Computed properties of SnPb5SeTe5 (Pm)

SnPb5SeTe5 was modelled from SnGe5SeTe5 (Pm; itself made from GeTe by substitution) by replacing Ge by Pb.

We optimised the atoms and lattice with plane-wave r2SCAN in VASP, keeping the symmetry. We then ran SCAN+rVV10 (VASP) on the result. For comparison we relaxed it with PBEsol (VASP) and the machine-learned potential PET-OMat-S.

Computing times, on virtual CPUs of a shared Intel Xeon server
Method | k-points | One run
r2SCAN (VASP) | 4×8×3 | not given
r2SCAN (GPAW) | 4×8×3 | 29 min on 8 CPUs
PBEsol (VASP) | 4×8×3 | not given
SCAN+rVV10 (VASP) | 4×8×3 | not given
HSE06 (VASP) | 3×4×2 | not given
G0W0@r2SCAN (VASP) | 2×4×2 | not given
PET-OMat-S | n/a | under 1 s on 1 CPU
One run is the wall time to compute the 12-atom cell from scratch, at fixed geometry with those k-points, plus any analysis of its bands, orbitals and charges, which differs between methods.

Spin-orbit coupling is left out of the properties listed below, though the crystal holds Pb and Te. SCAN+rVV10 is the meta-GGA SCAN with nonlocal correlation for dispersion forces. SCAN+rVV10 typically makes a semiconductor's gap 0.8 eV too narrow.

The crystal is monoclinic (Pm). Its primitive cell in extended XYZ format, in Å:
12
Lattice="7.9209 0 -0.0227 0 4.5608 0 -0.0328 0 11.2047" pbc="T T T"
Pb 7.825 0 11.101
Pb 5.318 0 7.567
Pb 2.632 0 3.773
Pb 3.889 2.28 11.186
Pb 6.529 2.28 3.801
Se 6.7 2.28 9.208
Sn 1.116 2.28 7.601
Te 2.605 0 9.245
Te 0.042 0 5.619
Te 5.309 0 1.812
Te 3.978 2.28 5.635
Te 1.352 2.28 1.749

Sn has 1 Se at 2.85 and 5 Te at 3.18 to 3.47 Å.

Property | r2SCAN | PBEsol | PET-OMat-S | SCAN+rVV10
Band gap (eV) | 0.61 | 0.16 | n/a | 0.48
Formation energy (eV/atom) | −0.491 | −0.381 | −0.414 | n/a
Volume per atom (Å³) | 33.73 | 32.16 | 34.36 | n/a
Bulk modulus (GPa) | n/a | n/a | 31 | n/a

In r2SCAN the gap is direct; the valence edge is mainly Te p and Pb s.

At 0 K, PET-OMat-S finds no imaginary vibration in a supercell of 48 atoms.